Fe3Cu3Sb2As (P-6)

Fe3Cu3Sb2As was built from FeNiAs (P-62m) by replacing 66.7% of the As by Sb in an ordered pattern, then replacing Ni by Cu.

How was it computed?
Our DFT code relaxed the cell in r2SCAN, with our DFT code's soft PAW datasets, plane waves to 500 eV, Gaussian smearing of 0.1 eV. A copy was also relaxed with the hybrid HSE06 (our DFT code).

Computing times, on virtual CPUs of a shared AMD EPYC server
Method | k-points | One run
r2SCAN (our DFT code) | 6×6×8 | 2.7 min on 1 CPU
r2SCAN+rVV10 (our DFT code) | 6×6×8 | 2.3 min on 1 CPU
MS0 (VASP) | 6×6×8 | not given
HSE06 (our DFT code) | 6×6×8 | 6.2 min on 16 CPUs
PBEsol+DMFT (w2dynamics) | 8×6×6 | not given
One run is the wall time to compute the 9-atom cell from scratch, at fixed geometry with those k-points, plus any analysis of its bands, orbitals and charges, which differs between methods. DMFT's k-points and times are for primitive cells, which can have fewer atoms, and one run covers its bands and all the iterations of its loop.

A machine-learned potential finds that this structure, once disturbed, distorts and gains at least 116 meV per atom. r2SCAN tends to overstate a metal's moments. HSE06 tends to make a metal's bands too wide and its moments too large, so a GGA is often nearer to measurement. The density of states is a broadened average over interpolated bands, and can be 20% or more from the value at the Fermi level itself. Bulk Fe3Cu3Sb2As was computed with parallel spins. At its relaxed geometry under PBEsol, the lower of two antiparallel starts ends about 20 meV per magnetic atom lower, so the moment, gap and stability given are not the ground state's. That test may not hold for r2SCAN, which finds much larger moments.

Where are the atoms?
The crystal is hexagonal (P-6). Its primitive cell in POSCAR format:
Fe3Cu3Sb2As
1.0
6.3806 0 0
-3.1903 5.5258 0
0 0 4.1611
Fe Cu Sb As
3 3 2 1
Direct
0.9222 0.5284 0
0.6061 0.0778 0
0.4716 0.3939 0
0.98 0.2328 0.5
0.2528 0.02 0.5
0.7672 0.7472 0.5
0 0 0
0.3333 0.6667 0.5
0.6667 0.3333 0.5

What is known of its stability?
At 0 K, r2SCAN finds no imaginary vibration at the zone centre, though PBEsol in our DFT code finds it unstable against strain. In r2SCAN it is unstable against its elements.

What does the calculation predict?
Property | r2SCAN | HSE06
Formation energy (eV/atom) | 0.236 | 0.057
Spin moment per atom (μB) | 1.01 | 1.08
Volume per atom (Å³) | 16.30 | 16.81
Density of states at E_F (states/eV per atom) | 0.42 | 0.25

It has no band gap in r2SCAN, and the states at the Fermi level are mainly Fe d and Sb p. It has none in HSE06 either. Local-orbital PBEsol in the program SIESTA disagrees on the density of states at E_F, giving 0.77 states/eV per atom. PBEsol+SOC in the program VASP disagrees on the density of states at E_F, giving 0.72 states/eV per atom. r2SCAN-L in the program VASP has no result, as it failed a test of convergence. Dynamical mean-field theory (PBEsol+DMFT in w2dynamics; U = 6.6 eV and J = 0.82 eV on Fe d; a static U of 2 eV on As p and 2 eV on Sb p) describes the paramagnet at 600 K. Such results depend on U and J, and some true Mott insulators stay metals. The paramagnet is a bad metal, in which d electrons of Fe scatter too strongly to form quasiparticles, so it has no mass enhancement. It has unscreened d moments of up to 2.5 μB.